Relaxed structures from a DFT study of Al on Nb's site in Nb2O5 (C2/c)

They can include metastable forms and reference structures, such as a clean host or a free molecule. Learned potentials proposed many of the starting structures, and made any amorphous part.

A periodic cell (AlNb19O50, charge -2), relaxed in DD-RSH-CAM:
70
Lattice="6.3972 -7.3394 0.0298 -7.8231 -2.4465 5.3619 -4.9713 -7.3394 -5.4214" pbc="T T T"
Nb -0.555 -13.538 -4.092
O -5.237 -6.717 -4.058
Nb -3.524 -11.1 -4.021
Al -3.45 -6.117 -3.905
O -1.688 -15.025 -3.398
O -1.746 -10.092 -3.401
O 2.224 -11.991 -2.804
O -4.237 -9.534 -2.798
O -0.725 -12.501 -2.637
O -7.138 -10.05 -2.644
O -0.75 -7.58 -2.599
O -3.208 -11.896 -2.065
O -3.239 -6.992 -2.112
O 3.147 -9.452 -2.017
O -6.071 -12.819 -1.372
Nb -1.522 -11.066 -1.422
Nb 2.116 -10.999 -1.372
O 0.333 -10.425 -1.402
Nb -7.818 -8.527 -1.419
Nb -4.201 -8.509 -1.378
O -6.02 -7.923 -1.384
Nb -1.466 -6.071 -1.407
O 0.352 -5.482 -1.364
Nb 2.152 -6.073 -1.295
Nb -4.341 -13.648 -1.18
O -2.387 -14.35 -0.678
O -8.83 -11.912 -0.723
O -2.455 -9.45 -0.704
O 3.975 -7.014 -0.655
O -2.448 -4.566 -0.702
O -4.886 -14.962 -0.094
O -4.927 -10.011 -0.107
O 1.483 -7.591 -0.088
O -4.931 -5.133 -0.109
O -7.871 -14.435 0.043
O -7.836 -9.514 0.042
O 1.477 -2.686 -0.04
O -1.484 -11.974 0.096
O -1.5 -7.075 0.05
O -1.483 -2.186 0.076
O -10.315 -10.097 0.625
O -3.964 -12.551 0.663
O -3.963 -7.629 0.669
O 2.405 -5.215 0.655
O -3.954 -2.758 0.675
O -6.778 -11.596 1.283
Nb -8.662 -10.983 1.274
Nb -5.01 -11.027 1.336
O -0.354 -9.164 1.336
Nb -2.162 -8.6 1.3
O -6.76 -6.731 1.33
Nb -8.583 -6.167 1.29
O -0.38 -4.298 1.325
Nb -2.181 -3.691 1.306
Nb 1.466 -8.558 1.403
Nb -4.968 -6.118 1.365
O -3.146 -10.097 1.999
O -9.551 -7.667 1.953
O -3.162 -5.209 2.006
O -5.625 -9.533 2.602
O 0.782 -7.124 2.634
O -5.626 -4.648 2.639
O -2.186 -7.578 2.753
O -8.597 -5.157 2.755
O -4.672 -7.023 3.356
O -4.654 -2.137 3.371
Nb -2.896 -10.995 3.99
O -1.091 -10.385 4.024
Nb -2.879 -6.074 4.011
Nb -5.69 -3.613 4.112
